Relaxed structures: Co3Ga4

In Co3Ga4, a fraction x of the Ga atoms was replaced by Al. Every composition used one cell of 14 atoms with 8 of these sites, and the atoms and the lattice relaxed.

Co3Ga4 (C2/m), relaxed in r2SCAN:
{"group": "C2/m", "cell": {"a": 6.941, "b": 4.004, "c": 6.825, "beta": 109.82}, "sites": [["Co", "2a", 0, 0, 0], ["Co", "4i", 0.2449, 0.5, 0.2348], ["Ga", "4i", 0.1183, 0.5, 0.8551], ["Ga", "4i", 0.1295, 0, 0.3887]]}

Co3Ga4 (C2/m), relaxed in PBEsol:
{"group": "C2/m", "cell": {"a": 6.927, "b": 3.997, "c": 6.809, "beta": 109.8}, "sites": [["Co", "2a", 0, 0, 0], ["Co", "4i", 0.2449, 0.5, 0.2348], ["Ga", "4i", 0.1182, 0.5, 0.8547], ["Ga", "4i", 0.1295, 0, 0.3888]]}

Co6Al3Ga5 (Pm), relaxed in PBEsol:
{"group": "Pm", "cell": {"a": 6.793, "b": 3.994, "c": 6.924, "beta": 109.87}, "sites": [["Al", "1a", 0.1472, 0, 0.3829], ["Al", "1a", 0.6111, 0, 0.8695], ["Al", "1b", 0.6119, 0.5, 0.3715], ["Co", "1a", 0.0003, 0, 0.9994], ["Co", "1a", 0.2328, 0, 0.7457], ["Co", "1a", 0.7651, 0, 0.2543], ["Co", "1b", 0.0008, 0.5, 0.501], ["Co", "1b", 0.2333, 0.5, 0.2429], ["Co", "1b", 0.767, 0.5, 0.7564], ["Ga", "1a", 0.3894, 0, 0.1325], ["Ga", "1a", 0.8509, 0, 0.6154], ["Ga", "1b", 0.1477, 0.5, 0.8822], ["Ga", "1b", 0.3885, 0.5, 0.6268], ["Ga", "1b", 0.8542, 0.5, 0.1196]]}

Co6Al5Ga3 (Pm), relaxed in PBEsol:
{"group": "Pm", "cell": {"a": 6.794, "b": 3.993, "c": 6.92, "beta": 109.86}, "sites": [["Al", "1a", 0.3874, 0, 0.1272], ["Al", "1a", 0.8575, 0, 0.6209], ["Al", "1b", 0.1409, 0.5, 0.8805], ["Al", "1b", 0.3873, 0.5, 0.6311], ["Al", "1b", 0.8544, 0.5, 0.1164], ["Co", "1a", 0.0002, 0, 0.0009], ["Co", "1a", 0.236, 0, 0.7445], ["Co", "1a", 0.7667, 0, 0.2564], ["Co", "1b", 0.2356, 0.5, 0.2458], ["Co", "1b", 0.7636, 0.5, 0.7536], ["Co", "1b", 0.9993, 0.5, 0.499], ["Ga", "1a", 0.1449, 0, 0.3815], ["Ga", "1a", 0.6134, 0, 0.872], ["Ga", "1b", 0.613, 0.5, 0.3701]]}

Co6Al7Ga (Pm), relaxed in PBEsol:
{"group": "Pm", "cell": {"a": 6.797, "b": 3.995, "c": 6.923, "beta": 109.86}, "sites": [["Al", "1a", 0.1421, 0, 0.3808], ["Al", "1a", 0.3862, 0, 0.1282], ["Al", "1a", 0.6142, 0, 0.8719], ["Al", "1a", 0.8581, 0, 0.6203], ["Al", "1b", 0.1422, 0.5, 0.8806], ["Al", "1b", 0.3855, 0.5, 0.6291], ["Al", "1b", 0.8579, 0.5, 0.1183], ["Co", "1a", 0.0003, 0, 0.0005], ["Co", "1a", 0.236, 0, 0.7454], ["Co", "1a", 0.7652, 0, 0.2556], ["Co", "1b", 0.2367, 0.5, 0.2455], ["Co", "1b", 0.7642, 0.5, 0.7541], ["Co", "1b", 0.9985, 0.5, 0.4991], ["Ga", "1b", 0.6129, 0.5, 0.3705]]}

Co3Al4 (C2/m), relaxed in r2SCAN:
{"group": "C2/m", "cell": {"a": 6.931, "b": 4.001, "c": 6.803, "beta": 109.87}, "sites": [["Al", "4i", 0.1191, 0.5, 0.8572], ["Al", "4i", 0.1286, 0, 0.3859], ["Co", "2a", 0, 0, 0], ["Co", "4i", 0.245, 0.5, 0.235]]}

Co3Al4 (C2/m), relaxed in PBEsol:
{"group": "C2/m", "cell": {"a": 6.927, "b": 3.998, "c": 6.795, "beta": 109.88}, "sites": [["Al", "4i", 0.1189, 0.5, 0.8565], ["Al", "4i", 0.1287, 0, 0.3862], ["Co", "2a", 0, 0, 0], ["Co", "4i", 0.245, 0.5, 0.235]]}
